Relaxed structures: Al5P2As2Bi

Biaxial strain was applied to Al5P2As2Bi in the (0001) plane. Positive strain is tensile. Indices refer to the conventional cell of the ordered crystal (R3m). The atoms and the rest of the lattice relaxed, so that the only stress is the imposed one.

Al5P2As2Bi (R3m), relaxed in optB88-vdW (VASP):
{"group": "R3m", "cell": {"a": 4.066, "c": 50.234}, "sites": [["Al", "3a", 0, 0, 0.0429], ["Al", "3a", 0, 0, 0.2491], ["Al", "3a", 0, 0, 0.4551], ["Al", "3a", 0, 0, 0.648], ["Al", "3a", 0, 0, 0.8541], ["As", "3a", 0, 0, 0.5987], ["As", "3a", 0, 0, 0.8046], ["Bi", "3a", 0, 0, 0.4004], ["P", "3a", 0, 0, 0.2016], ["P", "3a", 0, 0, 0.9956]]}

Al5P2As2Bi (R3m), -0.5% biaxial strain in the (0001) plane, relaxed in r2SCAN (our DFT code):
{"group": "R3m", "cell": {"a": 4.021, "c": 49.951}, "sites": [["Al", "3a", 0, 0, 0.0431], ["Al", "3a", 0, 0, 0.2491], ["Al", "3a", 0, 0, 0.4549], ["Al", "3a", 0, 0, 0.648], ["Al", "3a", 0, 0, 0.8538], ["As", "3a", 0, 0, 0.5988], ["As", "3a", 0, 0, 0.8044], ["Bi", "3a", 0, 0, 0.4005], ["P", "3a", 0, 0, 0.2015], ["P", "3a", 0, 0, 0.9958]]}

Al5P2As2Bi (R3m), -0.5% biaxial strain in the (0001) plane, relaxed in PBEsol (our DFT code):
{"group": "R3m", "cell": {"a": 4.008, "c": 49.977}, "sites": [["Al", "3a", 0, 0, 0.0426], ["Al", "3a", 0, 0, 0.249], ["Al", "3a", 0, 0, 0.4553], ["Al", "3a", 0, 0, 0.6478], ["Al", "3a", 0, 0, 0.8541], ["As", "3a", 0, 0, 0.5987], ["As", "3a", 0, 0, 0.8047], ["Bi", "3a", 0, 0, 0.4008], ["P", "3a", 0, 0, 0.2015], ["P", "3a", 0, 0, 0.9954]]}

Al5P2As2Bi (R3m), -0.5% biaxial strain in the (0001) plane, relaxed in optB88-vdW (VASP):
{"group": "R3m", "cell": {"a": 4.046, "c": 50.358}, "sites": [["Al", "3a", 0, 0, 0.1459], ["Al", "3a", 0, 0, 0.3521], ["Al", "3a", 0, 0, 0.5449], ["Al", "3a", 0, 0, 0.751], ["Al", "3a", 0, 0, 0.9573], ["As", "3a", 0, 0, 0.1953], ["As", "3a", 0, 0, 0.4012], ["Bi", "3a", 0, 0, 0.5995], ["P", "3a", 0, 0, 0.0044], ["P", "3a", 0, 0, 0.7984]]}

Al5P2As2Bi (R3m), -0.5% biaxial strain in the (0001) plane, relaxed in HSE06 (our DFT code):
{"group": "R3m", "cell": {"a": 4.022, "c": 49.897}, "sites": [["Al", "3a", 0, 0, 0.0433], ["Al", "3a", 0, 0, 0.2491], ["Al", "3a", 0, 0, 0.4546], ["Al", "3a", 0, 0, 0.6482], ["Al", "3a", 0, 0, 0.8537], ["As", "3a", 0, 0, 0.5989], ["As", "3a", 0, 0, 0.8043], ["Bi", "3a", 0, 0, 0.4004], ["P", "3a", 0, 0, 0.2015], ["P", "3a", 0, 0, 0.9959]]}

Al5P2As2Bi (R3m), -0.5% biaxial strain in the (0001) plane, relaxed in HSEsol (our DFT code):
{"group": "R3m", "cell": {"a": 3.999, "c": 49.625}, "sites": [["Al", "3a", 0, 0, 0.0433], ["Al", "3a", 0, 0, 0.2491], ["Al", "3a", 0, 0, 0.4547], ["Al", "3a", 0, 0, 0.6482], ["Al", "3a", 0, 0, 0.8537], ["As", "3a", 0, 0, 0.5989], ["As", "3a", 0, 0, 0.8043], ["Bi", "3a", 0, 0, 0.4005], ["P", "3a", 0, 0, 0.2015], ["P", "3a", 0, 0, 0.9959]]}

Al5P2As2Bi (R3m), -1% biaxial strain in the (0001) plane, relaxed in r2SCAN (our DFT code):
{"group": "R3m", "cell": {"a": 4.001, "c": 50.081}, "sites": [["Al", "3a", 0, 0, 0.043], ["Al", "3a", 0, 0, 0.249], ["Al", "3a", 0, 0, 0.4549], ["Al", "3a", 0, 0, 0.6479], ["Al", "3a", 0, 0, 0.8538], ["As", "3a", 0, 0, 0.5989], ["As", "3a", 0, 0, 0.8045], ["Bi", "3a", 0, 0, 0.4006], ["P", "3a", 0, 0, 0.2016], ["P", "3a", 0, 0, 0.9958]]}

Al5P2As2Bi (R3m), -1% biaxial strain in the (0001) plane, relaxed in PBEsol (our DFT code):
{"group": "R3m", "cell": {"a": 3.988, "c": 50.14}, "sites": [["Al", "3a", 0, 0, 0.0424], ["Al", "3a", 0, 0, 0.2489], ["Al", "3a", 0, 0, 0.4553], ["Al", "3a", 0, 0, 0.6477], ["Al", "3a", 0, 0, 0.8541], ["As", "3a", 0, 0, 0.5988], ["As", "3a", 0, 0, 0.8049], ["Bi", "3a", 0, 0, 0.401], ["P", "3a", 0, 0, 0.2016], ["P", "3a", 0, 0, 0.9954]]}

Al5P2As2Bi (R3m), -1% biaxial strain in the (0001) plane, relaxed in optB88-vdW (VASP):
{"group": "R3m", "cell": {"a": 4.026, "c": 50.492}, "sites": [["Al", "3a", 0, 0, 0.0426], ["Al", "3a", 0, 0, 0.2489], ["Al", "3a", 0, 0, 0.4551], ["Al", "3a", 0, 0, 0.6478], ["Al", "3a", 0, 0, 0.854], ["As", "3a", 0, 0, 0.5988], ["As", "3a", 0, 0, 0.8048], ["Bi", "3a", 0, 0, 0.4007], ["P", "3a", 0, 0, 0.2017], ["P", "3a", 0, 0, 0.9956]]}

Al5P2As2Bi (R3m), -1% biaxial strain in the (0001) plane, relaxed in HSE06 (our DFT code):
{"group": "R3m", "cell": {"a": 4.002, "c": 50.025}, "sites": [["Al", "3a", 0, 0, 0.1463], ["Al", "3a", 0, 0, 0.3518], ["Al", "3a", 0, 0, 0.5454], ["Al", "3a", 0, 0, 0.751], ["Al", "3a", 0, 0, 0.9568], ["As", "3a", 0, 0, 0.1956], ["As", "3a", 0, 0, 0.401], ["Bi", "3a", 0, 0, 0.5995], ["P", "3a", 0, 0, 0.0041], ["P", "3a", 0, 0, 0.7985]]}

Al5P2As2Bi (R3m), -1% biaxial strain in the (0001) plane, relaxed in HSEsol (our DFT code):
{"group": "R3m", "cell": {"a": 3.979, "c": 49.764}, "sites": [["Al", "3a", 0, 0, 0.1463], ["Al", "3a", 0, 0, 0.3519], ["Al", "3a", 0, 0, 0.5453], ["Al", "3a", 0, 0, 0.751], ["Al", "3a", 0, 0, 0.9568], ["As", "3a", 0, 0, 0.1956], ["As", "3a", 0, 0, 0.4011], ["Bi", "3a", 0, 0, 0.5994], ["P", "3a", 0, 0, 0.0041], ["P", "3a", 0, 0, 0.7985]]}

Al5P2As2Bi (R3m), -1.5% biaxial strain in the (0001) plane, relaxed in r2SCAN (our DFT code):
{"group": "R3m", "cell": {"a": 3.981, "c": 50.216}, "sites": [["Al", "3a", 0, 0, 0.1463], ["Al", "3a", 0, 0, 0.3522], ["Al", "3a", 0, 0, 0.5452], ["Al", "3a", 0, 0, 0.751], ["Al", "3a", 0, 0, 0.9572], ["As", "3a", 0, 0, 0.1954], ["As", "3a", 0, 0, 0.4011], ["Bi", "3a", 0, 0, 0.5992], ["P", "3a", 0, 0, 0.0042], ["P", "3a", 0, 0, 0.7984]]}

Al5P2As2Bi (R3m), -1.5% biaxial strain in the (0001) plane, relaxed in PBEsol (our DFT code):
{"group": "R3m", "cell": {"a": 3.968, "c": 50.323}, "sites": [["Al", "3a", 0, 0, 0.0422], ["Al", "3a", 0, 0, 0.2488], ["Al", "3a", 0, 0, 0.4553], ["Al", "3a", 0, 0, 0.6475], ["Al", "3a", 0, 0, 0.8541], ["As", "3a", 0, 0, 0.5989], ["As", "3a", 0, 0, 0.805], ["Bi", "3a", 0, 0, 0.4011], ["P", "3a", 0, 0, 0.2017], ["P", "3a", 0, 0, 0.9955]]}

Al5P2As2Bi (R3m), -1.5% biaxial strain in the (0001) plane, relaxed in optB88-vdW (VASP):
{"group": "R3m", "cell": {"a": 4.005, "c": 50.636}, "sites": [["Al", "3a", 0, 0, 0.0424], ["Al", "3a", 0, 0, 0.2489], ["Al", "3a", 0, 0, 0.4551], ["Al", "3a", 0, 0, 0.6477], ["Al", "3a", 0, 0, 0.854], ["As", "3a", 0, 0, 0.5989], ["As", "3a", 0, 0, 0.8049], ["Bi", "3a", 0, 0, 0.4008], ["P", "3a", 0, 0, 0.2017], ["P", "3a", 0, 0, 0.9956]]}

Al5P2As2Bi (R3m), -1.5% biaxial strain in the (0001) plane, relaxed in HSE06 (our DFT code):
{"group": "R3m", "cell": {"a": 3.982, "c": 50.161}, "sites": [["Al", "3a", 0, 0, 0.1464], ["Al", "3a", 0, 0, 0.3519], ["Al", "3a", 0, 0, 0.5454], ["Al", "3a", 0, 0, 0.7511], ["Al", "3a", 0, 0, 0.9569], ["As", "3a", 0, 0, 0.1955], ["As", "3a", 0, 0, 0.401], ["Bi", "3a", 0, 0, 0.5994], ["P", "3a", 0, 0, 0.004], ["P", "3a", 0, 0, 0.7984]]}

Al5P2As2Bi (R3m), -1.5% biaxial strain in the (0001) plane, relaxed in HSEsol (our DFT code):
{"group": "R3m", "cell": {"a": 3.958, "c": 49.91}, "sites": [["Al", "3a", 0, 0, 0.1463], ["Al", "3a", 0, 0, 0.352], ["Al", "3a", 0, 0, 0.5453], ["Al", "3a", 0, 0, 0.7511], ["Al", "3a", 0, 0, 0.957], ["As", "3a", 0, 0, 0.1955], ["As", "3a", 0, 0, 0.401], ["Bi", "3a", 0, 0, 0.5992], ["P", "3a", 0, 0, 0.0041], ["P", "3a", 0, 0, 0.7984]]}

Al5P2As2Bi (R3m), -1.5% biaxial strain in the (0001) plane, other dimensions held, relaxed in r2SCAN (our DFT code):
{"group": "R3m", "cell": {"a": 3.981, "c": 49.825}, "sites": [["Al", "3a", 0, 0, 0.1462], ["Al", "3a", 0, 0, 0.3521], ["Al", "3a", 0, 0, 0.5451], ["Al", "3a", 0, 0, 0.751], ["Al", "3a", 0, 0, 0.9571], ["As", "3a", 0, 0, 0.1955], ["As", "3a", 0, 0, 0.4011], ["Bi", "3a", 0, 0, 0.5992], ["P", "3a", 0, 0, 0.0043], ["P", "3a", 0, 0, 0.7985]]}

Al5P2As2Bi (R3m), -1.5% biaxial strain in the (0001) plane, other dimensions held, relaxed in PBEsol (our DFT code):
{"group": "R3m", "cell": {"a": 3.968, "c": 49.826}, "sites": [["Al", "3a", 0, 0, 0.0423], ["Al", "3a", 0, 0, 0.2489], ["Al", "3a", 0, 0, 0.4554], ["Al", "3a", 0, 0, 0.6477], ["Al", "3a", 0, 0, 0.8542], ["As", "3a", 0, 0, 0.5987], ["As", "3a", 0, 0, 0.8049], ["Bi", "3a", 0, 0, 0.4011], ["P", "3a", 0, 0, 0.2015], ["P", "3a", 0, 0, 0.9953]]}

Al5P2As2Bi (R3m), -1.5% biaxial strain in the (0001) plane, other dimensions held, relaxed in optB88-vdW (VASP):
{"group": "R3m", "cell": {"a": 4.005, "c": 50.231}, "sites": [["Al", "3a", 0, 0, 0.0425], ["Al", "3a", 0, 0, 0.2489], ["Al", "3a", 0, 0, 0.4551], ["Al", "3a", 0, 0, 0.6478], ["Al", "3a", 0, 0, 0.8541], ["As", "3a", 0, 0, 0.5988], ["As", "3a", 0, 0, 0.8048], ["Bi", "3a", 0, 0, 0.4008], ["P", "3a", 0, 0, 0.2016], ["P", "3a", 0, 0, 0.9955]]}

Al5P2As2Bi (R3m), -1.5% biaxial strain in the (0001) plane, other dimensions held, relaxed in HSE06 (our DFT code):
{"group": "R3m", "cell": {"a": 3.982, "c": 49.772}, "sites": [["Al", "3a", 0, 0, 0.1463], ["Al", "3a", 0, 0, 0.3519], ["Al", "3a", 0, 0, 0.5454], ["Al", "3a", 0, 0, 0.751], ["Al", "3a", 0, 0, 0.9569], ["As", "3a", 0, 0, 0.1956], ["As", "3a", 0, 0, 0.4011], ["Bi", "3a", 0, 0, 0.5994], ["P", "3a", 0, 0, 0.0041], ["P", "3a", 0, 0, 0.7985]]}

Al5P2As2Bi (R3m), -1.5% biaxial strain in the (0001) plane, other dimensions held, relaxed in HSEsol (our DFT code):
{"group": "R3m", "cell": {"a": 3.958, "c": 49.494}, "sites": [["Al", "3a", 0, 0, 0.1463], ["Al", "3a", 0, 0, 0.3519], ["Al", "3a", 0, 0, 0.5453], ["Al", "3a", 0, 0, 0.751], ["Al", "3a", 0, 0, 0.9569], ["As", "3a", 0, 0, 0.1955], ["As", "3a", 0, 0, 0.4011], ["Bi", "3a", 0, 0, 0.5993], ["P", "3a", 0, 0, 0.0042], ["P", "3a", 0, 0, 0.7985]]}
